Na2TiF6 (P-62m)

This crystal was built from Na2ZrF6 (P-62m) by replacing Zr by Ti.

We optimised the atoms and lattice with plane-wave r2SCAN in our DFT code, keeping the symmetry. We then ran the hybrid HSE06 (VASP) on the result. For comparison we relaxed it with PBEsol (our DFT code).

Computing times, on virtual CPUs of a shared AMD EPYC server
Method | k-points | One run
r2SCAN (our DFT code) | 5×5×8 | 27 s on 1 CPU
PBEsol (our DFT code) | 5×5×8 | 16 s on 1 CPU
TASK (VASP) | 5×5×8 | not given
HSE06 (VASP) | 3×3×4 | not given
HSE03 (our DFT code) | 3×3×4 | 31 s on 1 CPU
RPA@r2SCAN (VASP) | n/a | not given
HSE06+BSE (VASP) | 4×4×6 | not given
One run is the wall time to compute the 9-atom cell from scratch, at fixed geometry with those k-points, plus any analysis of its bands, orbitals and charges, which differs between methods. The time of a method with +BSE in its name includes its semilocal bands and screening, but not the run whose gap it borrows. The RPA's time for a cell covers about twenty starts of its program, on the primitive cell and several k-meshes, which count as one run.

A machine-learned potential finds that this structure, once disturbed, distorts and gains at least 158 meV per atom.

Property | r2SCAN | HSE06 | PBEsol
Band gap (eV) | 4.31 | 5.89 | 3.93
Formation energy (eV/atom) | −3.295 | n/a | −3.037
Volume per atom (Å³) | 10.35 | n/a | 10.51
Mean static permittivity | 17.2 | n/a | 19.7
Bulk modulus (GPa) | n/a | n/a | 62
Harmonic-mean electron mass (m_e) | 2.644 | n/a | 2.507

In r2SCAN the gap is indirect; the valence edge is mainly F p; the conduction edge is mainly Ti d. In VASP, PBEsol gives a mean static permittivity of 15.8 (while in our DFT code it gives 19.7). BLYP in the program VASP disagrees on the volume per atom, giving 11.28 Å³. Excitons were added by the Bethe-Salpeter equation (HSE06+BSE, in VASP), on PBEsol bands moved rigidly to the gap of HSE06. In tests, such excitons' binding energies lay up to 35% above those of published calculations. The ions are held still. In a polar crystal their screening weakens the real binding, at times severalfold if it is well under 1 eV. The equation's k-mesh and limited bands can put its refractive index 5% off, or 10% near the absorption edge. HSE06's gap is often 1 to 3 eV too narrow in a wide-gap crystal, and about 1 eV in a thin film, which puts the excitons too low by as much, and an index up to 15% too high. In HSE06+BSE, the lowest direct exciton's binding energy is 2.43 eV, the lowest bright exciton's energy is 3.75 eV and the mean refractive index at 589 nm is 1.78. The binding energy counts from the smallest direct gap, and that exciton is dark or weak.

At 0 K, r2SCAN finds no imaginary vibration at the zone centre, though the machine-learned potential PET-MAD-S 1.6 finds it unstable, with imaginary vibration in a supercell of 18 atoms (down to 145i cm⁻¹). The RPA's numerical error is about 5 meV per atom in a crystal with a clear gap and 15 in one without, or at times three times that, so it doesn't resolve smaller differences. In RPA@r2SCAN (VASP), at the r2SCAN geometry, this crystal's formation energy from the elements is −3.155 eV/atom.

The crystal is hexagonal (P-62m). Its primitive cell in fractional coordinates:
a, b, c = 5.722, 5.722, 3.284 Å; α, β, γ = 90°, 90°, 120°
F 0.2366 0 0
F 0.7634 0.7634 0
F 0 0.2366 0
F 0.6589 0 0.5
F 0.3411 0.3411 0.5
F 0 0.6589 0.5
Na 0.3333 0.6667 0
Na 0.6667 0.3333 0
Ti 0 0 0.5